Cu2Co3Pt (Cmmm)

This crystal was built from Fe2Co3Pt (Cmmm; itself made from CoFe by substitution) by replacing Fe by Cu.

How was it computed?
PBEsol: plane-wave DFT (VASP), gave the structure
SevenNet-0: machine-learned potential, relaxed for itself
SCAN: meta-GGA DFT (VASP), at the PBEsol geometry

Computing times, on virtual CPUs of a shared server
Method | k-points | One run
PBEsol (VASP) | 10×10×13 | 4.3 min on 8 CPUs
SCAN (VASP) | 10×10×13 | 14 min on 16 CPUs
SevenNet-0 | n/a | under 1 s on 1 CPU
One run is the wall time to compute the 6-atom cell from scratch, at fixed geometry with those k-points, plus any analysis of its bands, orbitals and charges, which differs between methods.

A machine-learned potential finds that this structure, once disturbed, distorts and gains at least 68 meV per atom. The density of states is a broadened average over interpolated bands, and can be 20% or more from the value at the Fermi level itself. The spins were started parallel, and another order may lie lower.

Where are the atoms?
The crystal is orthorhombic (Cmmm). Its primitive cell in extended XYZ format, in Å:
6
Lattice="0 -6.2788 -2.1049 0 6.2788 -2.1049 2.6514 0 0" pbc="T T T"
Cu 0 -4.241 -2.105
Cu 0 4.241 -2.105
Co 1.326 2.221 -2.105
Co 1.326 -2.221 -2.105
Co 1.326 0 0
Pt 0 0 -2.105

What does the calculation predict?
Property | PBEsol | SevenNet-0 | SCAN
Formation energy (eV/atom) | 0.194 | 0.158 | n/a
Spin moment per atom (μB) | 0.84 | n/a | 1.02
Volume per atom (Å³) | 11.68 | 12.37 | n/a
Density of states at E_F (states/eV per atom) | 1.27 | n/a | 0.58

It has no band gap in PBEsol, and the states at the Fermi level are mainly Co d.

What is known of its stability?
At 0 K, SevenNet-0 finds it unstable, with imaginary vibration at the zone centre (down to 95i cm⁻¹). In PBEsol it is unstable against its elements.